Relaxed structures: Cs2Pb2ClBr5

Biaxial strain was applied to Cs2Pb2ClBr5 in the (010) plane. Positive strain is tensile. Indices refer to the conventional cell of the ordered crystal (Fmm2). On the tetragonal axes of the simpler crystal in which Cl and Br aren't told apart, (010) is of the type {001}. The atoms and the rest of the lattice relaxed, so that the only stress is the imposed one.

Cs2Pb2ClBr5 (Fmm2), -0.8% biaxial strain in the (010) plane, relaxed in PBEsol (Quantum ESPRESSO):
{"group": "Fmm2", "cell": {"a": 11.081, "b": 11.945, "c": 11.392}, "sites": [["Br", "4a", 0, 0, 0.1809], ["Br", "8b", 0.25, 0.25, 0.2518], ["Br", "8d", 0.1803, 0, 0.5012], ["Cl", "4a", 0, 0, 0.8242], ["Cs", "8c", 0, 0.2436, 0.9921], ["Pb", "8d", 0.2444, 0, 0.7524]]}

Cs2Pb2ClBr5 (Fmm2), -1.6% biaxial strain in the (010) plane, relaxed in PBEsol (Quantum ESPRESSO):
{"group": "Fmm2", "cell": {"a": 10.992, "b": 11.992, "c": 11.301}, "sites": [["Br", "4a", 0, 0, 0.1778], ["Br", "8b", 0.25, 0.25, 0.2509], ["Br", "8d", 0.1771, 0, 0.5011], ["Cl", "4a", 0, 0, 0.8278], ["Cs", "8c", 0, 0.2439, 0.9926], ["Pb", "8d", 0.2444, 0, 0.7525]]}

Cs2Pb2ClBr5 (Fmm2), -2.4% biaxial strain in the (010) plane, relaxed in PBEsol (Quantum ESPRESSO):
{"group": "Fmm2", "cell": {"a": 10.902, "b": 12.041, "c": 11.209}, "sites": [["Br", "4a", 0, 0, 0.1749], ["Br", "8b", 0.25, 0.25, 0.2503], ["Br", "8d", 0.1742, 0, 0.501], ["Cl", "4a", 0, 0, 0.8313], ["Cs", "8c", 0, 0.2441, 0.993], ["Pb", "8d", 0.2443, 0, 0.7526]]}

Cs2Pb2ClBr5 (Fmm2), -2.4% biaxial strain in the (010) plane, other dimensions held, relaxed in PBEsol (Quantum ESPRESSO):
{"group": "Fmm2", "cell": {"a": 10.902, "b": 11.899, "c": 11.209}, "sites": [["Br", "4a", 0, 0, 0.1763], ["Br", "8b", 0.25, 0.25, 0.25], ["Br", "8d", 0.1752, 0, 0.501], ["Cl", "4a", 0, 0, 0.8307], ["Cs", "8c", 0, 0.2442, 0.993], ["Pb", "8d", 0.2441, 0, 0.7525]]}
